Hexagonal Sc4InAl from first principles

The starting structure is a calculated one from the Open Quantum Materials Database.

How was it computed?
Structure relaxed by r2SCAN in our DFT code. Also run on that structure: the hybrid HSE06 (our DFT code). Relaxed separately: PBEsol (our DFT code) and the machine-learned potential MACE-MPA-0.

Computing times, on virtual CPUs of a shared AMD EPYC server
Method | k-points | One run
r2SCAN (our DFT code) | 9×9×6 | 52 s on 1 CPU
r2SCAN (VASP) | 9×9×6 | not given
PBEsol (our DFT code) | 9×9×6 | 37 s on 1 CPU
r2SCAN (our DFT code, second run) | 9×9×6 | 93 s on 1 CPU
HSE06 (our DFT code) | 9×9×6 | 73 s on 8 CPUs
MACE-MPA-0 | n/a | under 1 s on 1 CPU
One run is the wall time to compute the 6-atom cell from scratch, at fixed geometry with those k-points, plus any analysis of its bands, orbitals and charges, which differs between methods.

HSE06 tends to make a metal's bands too wide and its moments too large, so a GGA is often nearer to measurement. The density of states is a broadened average over interpolated bands, and can be 20% or more from the value at the Fermi level itself.

Where are the atoms?
data_Sc4InAl
_symmetry_space_group_name_H-M 'P-6m2'
_symmetry_Int_Tables_number 187
_cell_length_a 4.963
_cell_length_b 4.963
_cell_length_c 6.234
_cell_angle_alpha 90
_cell_angle_beta 90
_cell_angle_gamma 120
loop_
_atom_site_label
_atom_site_fract_x
_atom_site_fract_y
_atom_site_fract_z
Al1 0.3333 0.6667 0
Sc1 0 0 0
Sc2 0.3333 0.6667 0.5
Sc3 0.6667 0.3333 0.2436
In1 0 0 0.5

What is known of its stability?
At 0 K, PBEsol finds no imaginary vibration at the zone centre.

What does the calculation predict?
Property | r2SCAN | HSE06 | PBEsol | MACE-MPA-0
Formation energy (eV/atom) | −0.435 | n/a | −0.386 | −0.361
Volume per atom (Å³) | 22.17 | n/a | 21.51 | 22.38
Bulk modulus (GPa) | n/a | n/a | 74 | 68
Density of states at E_F (states/eV per atom) | 1.26 | 0.99 | 1.36 | n/a
Shear modulus (GPa) | n/a | n/a | 45 | 47
Debye temperature from elasticity (K) | n/a | n/a | 392 | 402
Highest phonon at Γ (cm⁻¹) | n/a | n/a | 285 | 262

It has no band gap in r2SCAN, and the states at the Fermi level are mainly Sc d. It has none in HSE06 either.